Cubic CoGa2 from first principles

CoGa2 was built from FeSi2 (Fm-3m) by replacing Fe by Mn, then replacing Mn by Co, then replacing Si by Ga.

Method
VASP relaxed the cell in r2SCAN, with PBE PAW potentials (Co, Ga_d), a 500 eV cutoff, Gaussian smearing of 0.1 eV. A copy was also relaxed with the hybrid HSE06 (VASP) and PBEsol (GPAW).

Computing times, on virtual CPUs of a shared Intel Xeon server
Method | k-points | One run
r2SCAN (VASP) | 12×12×12 | not given
r2SCAN (GPAW) | 12×12×12 | 64 s on 2 CPUs
PBEsol (GPAW) | 12×12×12 | 30 s on 2 CPUs
SCAN (GPAW) | 12×12×12 | 84 s on 2 CPUs
HSE06 (VASP) | 10×10×10 | not given
HSEsol (VASP) | 10×10×10 | not given
RPA@r2SCAN (VASP) | n/a | not given
PBEsol+DMFT (w2dynamics) | 18×18×18 | not given
One run is the wall time to compute the 3-atom cell from scratch, at fixed geometry with those k-points, plus any analysis of its bands, orbitals and charges, which differs between methods. HSE06 (VASP) takes its exact exchange from every second k-point along each axis. HSEsol (VASP) takes its exact exchange from every second k-point along each axis. The RPA's time for a cell covers about twenty starts of its program, on the primitive cell and several k-meshes, which count as one run. DMFT's k-points and times are for primitive cells, which can have fewer atoms, and one run covers its bands and all the iterations of its loop.

The properties listed below are for a state with no moment on Co. HSE06 tends to make a metal's bands too wide and its moments too large, so a GGA is often nearer to measurement. The density of states is a broadened average over interpolated bands, and can be 20% or more from the value at the Fermi level itself.

Structure
data_CoGa2
_symmetry_space_group_name_H-M 'Fm-3m'
_symmetry_Int_Tables_number 225
_cell_length_a 5.603
_cell_length_b 5.603
_cell_length_c 5.603
_cell_angle_alpha 90
_cell_angle_beta 90
_cell_angle_gamma 90
loop_
_atom_site_label
_atom_site_fract_x
_atom_site_fract_y
_atom_site_fract_z
Ga1 0.25 0.25 0.25
Co1 0 0 0

Stability
At 0 K, PBEsol finds no imaginary vibration at the zone centre. The RPA's numerical error is about 5 meV per atom in a crystal with a clear gap and 15 in one without, or at times three times that, so it doesn't resolve smaller differences. Its formation energies count from magnetic elements whose own energies can be 0.1 to 0.2 eV per atom off. In RPA@r2SCAN (VASP), at the r2SCAN geometry, this crystal's formation energy from the elements is −0.102 eV/atom.

Properties
Property | r2SCAN | HSE06 | PBEsol
Formation energy (eV/atom) | −0.095 | 0.044 | −0.182
Volume per atom (Å³) | 14.66 | 14.67 | 14.75
Bulk modulus (GPa) | 130 | n/a | 132
Density of states at E_F (states/eV per atom) | 0.64 | 0.47 | 0.66
Shear modulus (GPa) | 42 | n/a | 44
Debye temperature from elasticity (K) | 326 | n/a | 331

It has no band gap in r2SCAN, and the states at the Fermi level are mainly Co d. It has none in HSE06 or HSEsol either. VdW-DF2 in the program VASP disagrees on the volume per atom, giving 16.66 Å³. Dynamical mean-field theory (PBEsol+DMFT in w2dynamics; U = 7.3 eV and J = 0.88 eV on Co d) describes the paramagnet at 600 K. Such results depend on U and J. The paramagnet is a Fermi liquid. It has a mass enhancement of 1.3 and no large unscreened d moment.